Relaxed structures: Sc2In2GaN5

In Sc2In2GaN5, one Sc atom in 6 was replaced by Ti or Cd. All runs used one cell of 30 atoms, in which the atoms and the lattice relaxed.

Sc2In2GaN5 (Immm), relaxed in r2SCAN:
{"group": "Immm", "cell": {"a": 3.176, "b": 4.566, "c": 15.907}, "sites": [["Ga", "2a", 0, 0, 0], ["In", "4i", 0, 0, 0.1977], ["N", "2d", 0, 0.5, 0], ["N", "4j", 0, 0.5, 0.1973], ["N", "4j", 0, 0.5, 0.4093], ["Sc", "4i", 0, 0, 0.4037]]}

Sc2In2GaN5 (Immm), relaxed in PBEsol:
{"group": "Immm", "cell": {"a": 3.166, "b": 4.556, "c": 15.844}, "sites": [["Ga", "2a", 0, 0, 0], ["In", "4i", 0, 0, 0.1976], ["N", "2d", 0, 0.5, 0], ["N", "4j", 0, 0.5, 0.1969], ["N", "4j", 0, 0.5, 0.4094], ["Sc", "4i", 0, 0, 0.4036]]}

Sc2In2GaN5 (Immm), relaxed in r2SCAN+rVV10:
{"group": "Immm", "cell": {"a": 3.17, "b": 4.553, "c": 15.872}, "sites": [["Ga", "2a", 0, 0, 0], ["In", "4i", 0, 0, 0.1976], ["N", "2d", 0, 0.5, 0], ["N", "4j", 0, 0.5, 0.1973], ["N", "4j", 0, 0.5, 0.4093], ["Sc", "4i", 0, 0, 0.4036]]}

Ti substituting for Sc in Sc2In2GaN5 (Immm), 1 in 6, spin-polarized, relaxed in r2SCAN:
30
Lattice="3.164 4.5458 0 6.33 -4.5473 0 -1.582 -2.2729 -7.9575" pbc="T T T"
N 4.758 -4.634 -7.938
N 4.747 -0.001 -7.943
N 1.572 0.087 -7.938
N 6.303 -2.361 -6.519
N 3.165 -2.274 -6.523
N 0.027 -2.187 -6.519
Ti 0 0 -6.501
Sc 3.212 -4.541 -6.41
Sc 3.118 -0.007 -6.41
N 4.783 -4.557 -4.853
N 1.547 0.01 -4.853
In 1.578 -2.27 -4.809
In 4.752 -2.278 -4.809
N 4.747 -0.001 -4.809
In 1.582 2.273 -4.805
In 0 0 -3.162
N 3.165 -2.274 -3.143
N 6.329 -2.268 -3.146
In 3.165 -0.002 -3.142
In 6.329 0.001 -3.142
N 3.165 2.267 -3.146
Sc 4.773 -2.28 -1.522
Sc 1.582 2.273 -1.485
Sc 4.721 2.279 -1.522
N 1.609 -0.008 -1.448
N 4.747 -0.001 -1.411
N 7.885 0.006 -1.448
Ga 3.17 -0.104 0
Ga 0 0 -0.01
Ga 6.324 0.103 0

Ti substituting for Sc in Sc2In2GaN5 (Immm), 1 in 6, spin-polarized, relaxed in PBEsol:
30
Lattice="3.1489 4.5448 0 6.2968 -4.5441 0 -1.5744 -2.2724 -7.9296" pbc="T T T"
N 4.769 -4.59 -7.887
Ga 1.575 -2.349 -7.926
Ga 4.722 -2.195 -7.926
N 1.528 0.046 -7.887
N 4.723 0 -7.912
N 6.286 -2.356 -6.498
N 3.148 -2.272 -6.493
N 0.01 -2.188 -6.498
Ti 0 0 -6.499
Sc 3.18 -4.534 -6.382
Sc 3.117 -0.01 -6.382
N 4.78 -4.549 -4.867
N 1.517 0.005 -4.867
In 1.568 -2.266 -4.79
In 4.729 -2.279 -4.79
N 4.723 0 -4.802
In 1.574 2.272 -4.795
In 0 0 -3.15
N 3.148 -2.272 -3.116
N 6.298 -2.258 -3.123
In 3.148 -0.004 -3.13
In 6.297 0.005 -3.13
N 3.147 2.259 -3.123
Sc 4.738 -2.272 -1.51
Sc 1.574 2.272 -1.514
Sc 4.708 2.272 -1.51
N 1.583 -0.011 -1.44
N 4.723 0 -1.409
N 7.862 0.011 -1.44
Ga 0 0 -0.006

Ti substituting for Sc in Sc2In2GaN5 (Immm), 1 in 6, spin-polarized, relaxed in r2SCAN+rVV10:
30
Lattice="3.1569 4.5323 0 6.3148 -4.533 0 -1.5784 -2.2661 -7.94" pbc="T T T"
N 4.748 -4.602 -7.92
N 4.736 0 -7.925
N 1.567 0.069 -7.92
N 6.295 -2.351 -6.506
N 3.157 -2.266 -6.507
N 0.02 -2.182 -6.506
Ti 0 0 -6.485
Sc 3.201 -4.527 -6.396
Sc 3.114 -0.006 -6.396
N 4.773 -4.541 -4.841
In 1.574 -2.262 -4.799
In 4.741 -2.271 -4.799
N 1.542 0.008 -4.841
N 4.736 0 -4.8
In 1.578 2.266 -4.796
In 0 0 -3.152
N 3.157 -2.266 -3.135
N 6.315 -2.259 -3.139
In 3.157 -0.002 -3.135
In 6.315 0.001 -3.135
N 3.157 2.258 -3.139
Sc 4.759 -2.27 -1.518
Sc 1.578 2.266 -1.486
Sc 4.713 2.269 -1.518
N 1.599 -0.007 -1.442
N 4.736 0 -1.412
N 7.873 0.006 -1.442
Ga 3.162 -0.088 0
Ga 0 0 -0.01
Ga 6.31 0.088 0

Cd substituting for Sc in Sc2In2GaN5 (Immm), 1 in 6, spin-polarized, relaxed in r2SCAN:
30
Lattice="3.1673 4.6547 0.0021 6.339 -4.6578 -0.0056 -1.5807 -2.333 -7.9482" pbc="T T T"
Ga 4.734 -6.803 -7.931
Ga 1.554 -2.243 -7.935
Ga 4.755 -2.126 -7.931
N -0.042 -2.468 -6.523
N 3.177 -2.363 -6.503
N 6.329 -2.223 -6.484
Sc 3.18 -4.617 -6.404
Cd 6.332 -4.602 -6.431
Sc 3.124 0.001 -6.411
In 1.559 -2.332 -4.806
In 4.749 -2.324 -4.798
In 7.912 -2.322 -4.801
N 4.737 0.001 -4.793
N 4.71 -4.649 -4.722
N 1.606 -0.028 -4.736
In 6.327 -4.656 -3.129
N 3.158 -2.335 -3.132
N 6.329 -2.343 -3.134
In 3.167 0.015 -3.115
In 6.315 -0.009 -3.112
N 3.149 2.325 -3.139
Sc 4.739 -2.282 -1.545
Sc 7.912 -2.308 -1.482
N 4.757 -0.031 -1.453
Sc 4.741 2.362 -1.541
N 1.563 -0.033 -1.441
N 7.902 -0.048 -1.396
N 6.263 -2.445 -0.062
N 3.219 2.131 -0.062
N 6.322 2.263 -0.003

Cd substituting for Sc in Sc2In2GaN5 (Immm), 1 in 6, spin-polarized, relaxed in PBEsol:
30
Lattice="3.1579 4.6246 0.002 6.3221 -4.629 -0.0048 -1.5766 -2.3174 -7.9335" pbc="T T T"
Ga 4.724 -6.772 -7.924
Ga 1.553 -2.255 -7.922
Ga 4.739 -2.128 -7.92
N 4.729 -0.043 -7.932
N -0.044 -2.445 -6.509
N 3.172 -2.343 -6.493
N 6.308 -2.212 -6.477
Sc 3.175 -4.587 -6.391
Cd 6.316 -4.577 -6.43
Sc 3.111 -0.004 -6.397
In 1.554 -2.315 -4.794
In 4.736 -2.311 -4.786
In 7.891 -2.31 -4.79
N 4.724 0.003 -4.794
N 4.693 -4.622 -4.714
N 1.603 -0.027 -4.729
In 6.31 -4.628 -3.127
N 3.151 -2.317 -3.118
N 6.314 -2.332 -3.122
In 3.157 0.014 -3.108
In 6.297 -0.012 -3.107
N 3.139 2.31 -3.123
Sc 4.727 -2.274 -1.542
Sc 7.892 -2.298 -1.471
Sc 4.725 2.346 -1.537
N 1.552 -0.027 -1.431
N 4.749 -0.027 -1.448
N 7.878 -0.045 -1.388
N 6.237 -2.412 -0.065
N 3.219 2.126 -0.066

Cd substituting for Sc in Sc2In2GaN5 (Immm), 1 in 6, spin-polarized, relaxed in r2SCAN+rVV10:
30
Lattice="3.1622 4.6294 0.0019 6.3289 -4.6327 -0.0049 -1.5786 -2.3198 -7.9358" pbc="T T T"
Ga 4.728 -6.774 -7.92
Ga 1.552 -2.246 -7.923
Ga 4.747 -2.128 -7.919
N -0.047 -2.447 -6.511
N 3.17 -2.345 -6.491
N 6.315 -2.213 -6.476
Sc 3.175 -4.592 -6.393
Cd 6.322 -4.582 -6.42
Sc 3.118 -0.002 -6.399
In 1.556 -2.319 -4.798
In 4.743 -2.311 -4.791
In 7.899 -2.311 -4.794
N 4.728 0.003 -4.786
N 4.701 -4.624 -4.716
N 1.601 -0.026 -4.728
In 6.316 -4.632 -3.123
N 3.154 -2.32 -3.127
N 6.321 -2.33 -3.13
In 3.161 0.014 -3.109
In 6.305 -0.009 -3.107
N 3.144 2.312 -3.133
Sc 4.731 -2.276 -1.543
Sc 7.901 -2.299 -1.478
Sc 4.733 2.345 -1.538
N 1.559 -0.028 -1.438
N 4.752 -0.026 -1.449
N 7.891 -0.041 -1.395
N 6.253 -2.419 -0.06
N 3.214 2.127 -0.062
N 6.313 2.264 -0.002
